Monoclinic Sr2LaAl2Ge4 from first principles

This crystal was derived from Sr3Al2Ge4 (C2/m) by replacing 33.3% of the Sr by La in an ordered pattern.

VASP relaxed the cell in r2SCAN, with PBE PAW potentials (Al, Ge_d, Sr_sv, La), a 500 eV cutoff, Gaussian smearing of 0.1 eV. A copy was also relaxed with PBEsol (VASP) and the machine-learned potential PET-OMAD-S.

Computing times, on virtual CPUs of a shared Intel Xeon server
Method | k-points | One run
r2SCAN (VASP) | 7×7×4 | not given
PBEsol (VASP) | 7×7×4 | not given
SCAN (GPAW) | 7×7×4 | 7.3 min on 6 CPUs
PET-OMAD-S | n/a | under 1 s on 1 CPU
One run is the wall time to compute the 9-atom cell from scratch, at fixed geometry with those k-points, plus any analysis of its bands, orbitals and charges, which differs between methods.

The density of states is a broadened average over interpolated bands, and can be 20% or more from the value at the Fermi level itself.

Formation energy (eV/atom): r2SCAN gives −0.603, PBEsol gives −0.562, PET-OMAD-S gives −0.565
Volume per atom (Å³): r2SCAN gives 23.86, PBEsol gives 23.14, PET-OMAD-S gives 23.14
Bulk modulus (GPa): PET-OMAD-S gives 56
Density of states within 0.4 eV of E_F (states/eV per atom): r2SCAN gives 0.37, PBEsol gives 0.39

It has no band gap in r2SCAN.

At 0 K, PET-OMAD-S finds no imaginary vibration in a supercell of 72 atoms. Its r2SCAN energy of mixing from Sr3Al2Ge4 and La3Al2Ge4 in the C2/m structure is +37 meV/atom.

The crystal is monoclinic (C2/m). Its primitive cell in JSON:
{"lattice_angstrom": [[6.144, -2.109, -0.1296], [6.144, 2.109, -0.1296], [-3.1685, 0.0, 8.3537]], "species": ["Al", "Al", "Ge", "Ge", "Ge", "Ge", "La", "Sr", "Sr"], "fractional": [[0.3032, 0.3032, 0.6558], [0.6968, 0.6968, 0.3442], [0.1043, 0.1043, 0.3919], [0.8957, 0.8957, 0.6081], [0.2844, 0.2844, 0.9406], [0.7156, 0.7156, 0.0594], [0.0, 0.0, 0.0], [0.392, 0.392, 0.3128], [0.608, 0.608, 0.6872]]}